Relaxed structures: Sr2ZrHfO6

In Sr2ZrHfO6 at 8 GPa, every Zr atom was replaced by Nb, Sn or Pb. Each began in the structure of Sr2ZrHfO6, and the atoms and the lattice relaxed at 8 GPa within its symmetry.

Sr2NbHfO6 (P4/mmm), at 8 GPa, relaxed in r2SCAN (VASP):
{"group": "P4/mmm", "cell": {"a": 4.015, "c": 8.056}, "sites": [["Hf", "1c", 0.5, 0.5, 0], ["Nb", "1d", 0.5, 0.5, 0.5], ["O", "2e", 0, 0.5, 0.5], ["O", "2f", 0, 0.5, 0], ["O", "2h", 0.5, 0.5, 0.2522], ["Sr", "2g", 0, 0, 0.2506]]}

Sr2NbHfO6 (P4/mmm), at 8 GPa, relaxed in PBEsol (Quantum ESPRESSO):
{"group": "P4/mmm", "cell": {"a": 3.995, "c": 8.016}, "sites": [["Hf", "1c", 0.5, 0.5, 0], ["Nb", "1d", 0.5, 0.5, 0.5], ["O", "2e", 0, 0.5, 0.5], ["O", "2f", 0, 0.5, 0], ["O", "2h", 0.5, 0.5, 0.2527], ["Sr", "2g", 0, 0, 0.2506]]}

Sr2SnHfO6 (P4/mmm), at 8 GPa, relaxed in r2SCAN (VASP):
{"group": "P4/mmm", "cell": {"a": 4.037, "c": 8.029}, "sites": [["Hf", "1c", 0.5, 0.5, 0], ["O", "2e", 0, 0.5, 0.5], ["O", "2f", 0, 0.5, 0], ["O", "2h", 0.5, 0.5, 0.2514], ["Sn", "1d", 0.5, 0.5, 0.5], ["Sr", "2g", 0, 0, 0.2524]]}

Sr2SnHfO6 (P4/mmm), at 8 GPa, relaxed in PBEsol (Quantum ESPRESSO):
{"group": "P4/mmm", "cell": {"a": 4.028, "c": 8.003}, "sites": [["Hf", "1c", 0.5, 0.5, 0], ["O", "2e", 0, 0.5, 0.5], ["O", "2f", 0, 0.5, 0], ["O", "2h", 0.5, 0.5, 0.2509], ["Sn", "1d", 0.5, 0.5, 0.5], ["Sr", "2g", 0, 0, 0.2522]]}

Sr2PbHfO6 (P4/mmm), at 8 GPa, relaxed in r2SCAN (VASP):
{"group": "P4/mmm", "cell": {"a": 4.106, "c": 8.19}, "sites": [["Hf", "1c", 0.5, 0.5, 0], ["O", "2e", 0, 0.5, 0.5], ["O", "2f", 0, 0.5, 0], ["O", "2h", 0.5, 0.5, 0.2443], ["Pb", "1d", 0.5, 0.5, 0.5], ["Sr", "2g", 0, 0, 0.247]]}

Sr2PbHfO6 (P4/mmm), at 8 GPa, relaxed in PBEsol (Quantum ESPRESSO):
{"group": "P4/mmm", "cell": {"a": 4.097, "c": 8.163}, "sites": [["Hf", "1c", 0.5, 0.5, 0], ["O", "2e", 0, 0.5, 0.5], ["O", "2f", 0, 0.5, 0], ["O", "2h", 0.5, 0.5, 0.2439], ["Pb", "1d", 0.5, 0.5, 0.5], ["Sr", "2g", 0, 0, 0.2464]]}
